Tetragonal Co6Pd from first principles

The starting structure is that of Co (Fm-3m), with 1/7 of the Co replaced by Pd in one ordered arrangement.

We optimised the atoms and lattice with plane-wave r2SCAN in our DFT code, keeping the symmetry. We then ran N12 (VASP) on the result. For comparison we relaxed it with PBEsol (our DFT code) and the machine-learned potential PET-OMat-S.

Computing times, on virtual CPUs of a shared AMD EPYC server
Method | k-points | One run
r2SCAN (our DFT code) | 14×14×14 | 2.1 min on 4 CPUs
PBEsol (our DFT code) | 14×14×14 | 1.8 min on 2 CPUs
N12 (VASP) | 14×14×14 | not given
r2SCAN+rVV10 (our DFT code) | 14×14×14 | 90 s on 2 CPUs
PET-OMat-S | n/a | under 1 s on 1 CPU
PBEsol+DMFT (w2dynamics) | 14×14×14 | not given
One run is the wall time to compute the 7-atom cell from scratch, at fixed geometry with those k-points, plus any analysis of its bands, orbitals and charges, which differs between methods. DMFT's k-points and times are for primitive cells, which can have fewer atoms, and one run covers its bands and all the iterations of its loop.

r2SCAN tends to overstate a metal's moments. N12 is a nonseparable gradient functional of the Minnesota family, fitted to molecules and solids. The density of states is a broadened average over interpolated bands, and can be 20% or more from the value at the Fermi level itself. Bulk Co6Pd was computed with parallel spins. At its relaxed geometry under PBEsol, the lower of two antiparallel starts ends within 15 meV per magnetic atom, so the true order is left open.

data_Co6Pd
_symmetry_space_group_name_H-M 'I4/mmm'
_symmetry_Int_Tables_number 139
_cell_length_a 2.565
_cell_length_b 2.565
_cell_length_c 24.482
_cell_angle_alpha 90
_cell_angle_beta 90
_cell_angle_gamma 90
loop_
_atom_site_label
_atom_site_fract_x
_atom_site_fract_y
_atom_site_fract_z
Co1 0 0 0.2155
Co2 0 0 0.3529
Co3 0 0 0.0795
Pd1 0 0 0.5

At 0 K, PBEsol finds no imaginary vibration at the zone centre.

Formation energy (eV/atom): r2SCAN gives 0.009, PBEsol gives 0.055, PET-OMat-S gives 0.042
Spin moment per atom (μB): r2SCAN gives 1.65, PBEsol gives 1.45, N12 gives 1.42
Volume per atom (Å³): r2SCAN gives 11.51, PBEsol gives 11.09, PET-OMat-S gives 11.55
Bulk modulus (GPa): PBEsol gives 233, PET-OMat-S gives 155
Density of states at E_F (states/eV per atom): r2SCAN gives 0.75, PBEsol gives 1.09, N12 gives 1.20
Shear modulus (GPa): PBEsol gives 105, PET-OMat-S gives 90

It has no band gap in r2SCAN, and the states at the Fermi level are mainly Co d. Dynamical mean-field theory (PBEsol+DMFT in w2dynamics; U = 7.3 eV and J = 0.88 eV on Co d; U = 5.1 eV and J = 0.7 eV on Pd d) describes the paramagnet at 600 K. Such results depend on U and J. The paramagnet is a metal whose quasiparticles are damped, so its mass enhancement is rough. It has a mass enhancement of 2.9 and unscreened d moments of up to 1.2 μB.